Relaxed structures: In4GaP2Sb3

In In4GaP2Sb3, every Ga atom was replaced by B or Al. Each began in the structure of In4GaP2Sb3, and the atoms and the lattice relaxed within its symmetry.

In4GaP2Sb3 (R3m), relaxed in PBEsol+D3(BJ) (VASP):
{"group": "R3m", "cell": {"a": 4.323, "c": 53.061}, "sites": [["Ga", "3a", 0, 0, 0.4068], ["In", "3a", 0, 0, 0.0052], ["In", "3a", 0, 0, 0.1921], ["In", "3a", 0, 0, 0.5989], ["In", "3a", 0, 0, 0.7976], ["P", "3a", 0, 0, 0.4509], ["P", "3a", 0, 0, 0.8455], ["Sb", "3a", 0, 0, 0.0574], ["Sb", "3a", 0, 0, 0.2448], ["Sb", "3a", 0, 0, 0.6509]]}

In4GaP2Sb3 (R3m), relaxed in BEEF-vdW (VASP):
{"group": "R3m", "cell": {"a": 4.468, "c": 54.859}, "sites": [["Ga", "3a", 0, 0, 0.407], ["In", "3a", 0, 0, 0.0052], ["In", "3a", 0, 0, 0.192], ["In", "3a", 0, 0, 0.5987], ["In", "3a", 0, 0, 0.7977], ["P", "3a", 0, 0, 0.4507], ["P", "3a", 0, 0, 0.8453], ["Sb", "3a", 0, 0, 0.0574], ["Sb", "3a", 0, 0, 0.2449], ["Sb", "3a", 0, 0, 0.651]]}

In4GaP2Sb3 (R3m), relaxed in r2SCAN+rVV10 (our DFT code):
{"group": "R3m", "cell": {"a": 4.37, "c": 53.691}, "sites": [["Ga", "3a", 0, 0, 0.5934], ["In", "3a", 0, 0, 0.2022], ["In", "3a", 0, 0, 0.4011], ["In", "3a", 0, 0, 0.8074], ["In", "3a", 0, 0, 0.9951], ["P", "3a", 0, 0, 0.1545], ["P", "3a", 0, 0, 0.5495], ["Sb", "3a", 0, 0, 0.349], ["Sb", "3a", 0, 0, 0.7548], ["Sb", "3a", 0, 0, 0.9429]]}

In4GaP2Sb3 (R3m), relaxed in HISS (our DFT code):
{"group": "R3m", "cell": {"a": 4.353, "c": 53.528}, "sites": [["Ga", "3a", 0, 0, 0.4064], ["In", "3a", 0, 0, 0.0045], ["In", "3a", 0, 0, 0.1931], ["In", "3a", 0, 0, 0.5989], ["In", "3a", 0, 0, 0.7979], ["P", "3a", 0, 0, 0.4504], ["P", "3a", 0, 0, 0.8456], ["Sb", "3a", 0, 0, 0.0568], ["Sb", "3a", 0, 0, 0.2454], ["Sb", "3a", 0, 0, 0.651]]}

In4BP2Sb3 (R3m), relaxed in PBEsol (our DFT code):
{"group": "R3m", "cell": {"a": 4.234, "c": 52.904}, "sites": [["B", "3a", 0, 0, 0.4082], ["In", "3a", 0, 0, 0.0092], ["In", "3a", 0, 0, 0.191], ["In", "3a", 0, 0, 0.6003], ["In", "3a", 0, 0, 0.7944], ["P", "3a", 0, 0, 0.4452], ["P", "3a", 0, 0, 0.8426], ["Sb", "3a", 0, 0, 0.0621], ["Sb", "3a", 0, 0, 0.2442], ["Sb", "3a", 0, 0, 0.6528]]}

In4BP2Sb3 (R3m), relaxed in HSE06 (our DFT code):
{"group": "R3m", "cell": {"a": 4.254, "c": 53.014}, "sites": [["B", "3a", 0, 0, 0.5918], ["In", "3a", 0, 0, 0.2056], ["In", "3a", 0, 0, 0.3997], ["In", "3a", 0, 0, 0.8084], ["In", "3a", 0, 0, 0.9914], ["P", "3a", 0, 0, 0.1573], ["P", "3a", 0, 0, 0.5548], ["Sb", "3a", 0, 0, 0.3472], ["Sb", "3a", 0, 0, 0.7554], ["Sb", "3a", 0, 0, 0.9383]]}

In4BP2Sb3 (R3m), relaxed in HISS (our DFT code):
{"group": "R3m", "cell": {"a": 4.228, "c": 52.724}, "sites": [["B", "3a", 0, 0, 0.4083], ["In", "3a", 0, 0, 0.0083], ["In", "3a", 0, 0, 0.1917], ["In", "3a", 0, 0, 0.6002], ["In", "3a", 0, 0, 0.7947], ["P", "3a", 0, 0, 0.4453], ["P", "3a", 0, 0, 0.8428], ["Sb", "3a", 0, 0, 0.0613], ["Sb", "3a", 0, 0, 0.2446], ["Sb", "3a", 0, 0, 0.6527]]}

In4BP2Sb3 (R3m), relaxed in LDA (CP2K):
{"group": "R3m", "cell": {"a": 4.209, "c": 52.439}, "sites": [["B", "3a", 0, 0, 0.4082], ["In", "3a", 0, 0, 0.009], ["In", "3a", 0, 0, 0.1911], ["In", "3a", 0, 0, 0.6003], ["In", "3a", 0, 0, 0.7944], ["P", "3a", 0, 0, 0.4452], ["P", "3a", 0, 0, 0.8427], ["Sb", "3a", 0, 0, 0.0619], ["Sb", "3a", 0, 0, 0.2444], ["Sb", "3a", 0, 0, 0.6528]]}

In4AlP2Sb3 (R3m), relaxed in r2SCAN (our DFT code):
{"group": "R3m", "cell": {"a": 4.399, "c": 53.879}, "sites": [["Al", "3a", 0, 0, 0.5934], ["In", "3a", 0, 0, 0.2021], ["In", "3a", 0, 0, 0.4012], ["In", "3a", 0, 0, 0.8073], ["In", "3a", 0, 0, 0.9953], ["P", "3a", 0, 0, 0.1545], ["P", "3a", 0, 0, 0.5495], ["Sb", "3a", 0, 0, 0.349], ["Sb", "3a", 0, 0, 0.7547], ["Sb", "3a", 0, 0, 0.943]]}

In4AlP2Sb3 (R3m), relaxed in PBEsol (our DFT code):
{"group": "R3m", "cell": {"a": 4.379, "c": 53.576}, "sites": [["Al", "3a", 0, 0, 0.5932], ["In", "3a", 0, 0, 0.2022], ["In", "3a", 0, 0, 0.4013], ["In", "3a", 0, 0, 0.8079], ["In", "3a", 0, 0, 0.9951], ["P", "3a", 0, 0, 0.1544], ["P", "3a", 0, 0, 0.5491], ["Sb", "3a", 0, 0, 0.3491], ["Sb", "3a", 0, 0, 0.755], ["Sb", "3a", 0, 0, 0.9428]]}

In4AlP2Sb3 (R3m), relaxed in PBEsol+D3(BJ) (VASP):
{"group": "R3m", "cell": {"a": 4.334, "c": 53.044}, "sites": [["Al", "3a", 0, 0, 0.4069], ["In", "3a", 0, 0, 0.0049], ["In", "3a", 0, 0, 0.192], ["In", "3a", 0, 0, 0.5987], ["In", "3a", 0, 0, 0.7978], ["P", "3a", 0, 0, 0.451], ["P", "3a", 0, 0, 0.8457], ["Sb", "3a", 0, 0, 0.0572], ["Sb", "3a", 0, 0, 0.2448], ["Sb", "3a", 0, 0, 0.6508]]}

In4AlP2Sb3 (R3m), relaxed in BEEF-vdW (VASP):
{"group": "R3m", "cell": {"a": 4.468, "c": 54.755}, "sites": [["Al", "3a", 0, 0, 0.5929], ["In", "3a", 0, 0, 0.2023], ["In", "3a", 0, 0, 0.4013], ["In", "3a", 0, 0, 0.808], ["In", "3a", 0, 0, 0.9948], ["P", "3a", 0, 0, 0.1548], ["P", "3a", 0, 0, 0.5496], ["Sb", "3a", 0, 0, 0.3489], ["Sb", "3a", 0, 0, 0.7551], ["Sb", "3a", 0, 0, 0.9424]]}

In4AlP2Sb3 (R3m), relaxed in r2SCAN+rVV10 (our DFT code):
{"group": "R3m", "cell": {"a": 4.38, "c": 53.655}, "sites": [["Al", "3a", 0, 0, 0.5934], ["In", "3a", 0, 0, 0.2021], ["In", "3a", 0, 0, 0.4012], ["In", "3a", 0, 0, 0.8073], ["In", "3a", 0, 0, 0.9953], ["P", "3a", 0, 0, 0.1544], ["P", "3a", 0, 0, 0.5494], ["Sb", "3a", 0, 0, 0.349], ["Sb", "3a", 0, 0, 0.7548], ["Sb", "3a", 0, 0, 0.943]]}

In4AlP2Sb3 (R3m), relaxed in HSE06 (our DFT code):
{"group": "R3m", "cell": {"a": 4.391, "c": 53.775}, "sites": [["Al", "3a", 0, 0, 0.5936], ["In", "3a", 0, 0, 0.2021], ["In", "3a", 0, 0, 0.4011], ["In", "3a", 0, 0, 0.807], ["In", "3a", 0, 0, 0.9956], ["P", "3a", 0, 0, 0.1544], ["P", "3a", 0, 0, 0.5495], ["Sb", "3a", 0, 0, 0.349], ["Sb", "3a", 0, 0, 0.7545], ["Sb", "3a", 0, 0, 0.9432]]}

In4AlP2Sb3 (R3m), relaxed in HISS (our DFT code):
{"group": "R3m", "cell": {"a": 4.363, "c": 53.481}, "sites": [["Al", "3a", 0, 0, 0.5936], ["In", "3a", 0, 0, 0.202], ["In", "3a", 0, 0, 0.4012], ["In", "3a", 0, 0, 0.8069], ["In", "3a", 0, 0, 0.9956], ["P", "3a", 0, 0, 0.1544], ["P", "3a", 0, 0, 0.5494], ["Sb", "3a", 0, 0, 0.349], ["Sb", "3a", 0, 0, 0.7545], ["Sb", "3a", 0, 0, 0.9433]]}

In4AlP2Sb3 (R3m), relaxed in LDA (CP2K):
{"group": "R3m", "cell": {"a": 4.346, "c": 53.128}, "sites": [["Al", "3a", 0, 0, 0.4067], ["In", "3a", 0, 0, 0.0048], ["In", "3a", 0, 0, 0.1923], ["In", "3a", 0, 0, 0.5988], ["In", "3a", 0, 0, 0.7978], ["P", "3a", 0, 0, 0.4507], ["P", "3a", 0, 0, 0.8457], ["Sb", "3a", 0, 0, 0.0572], ["Sb", "3a", 0, 0, 0.2451], ["Sb", "3a", 0, 0, 0.651]]}
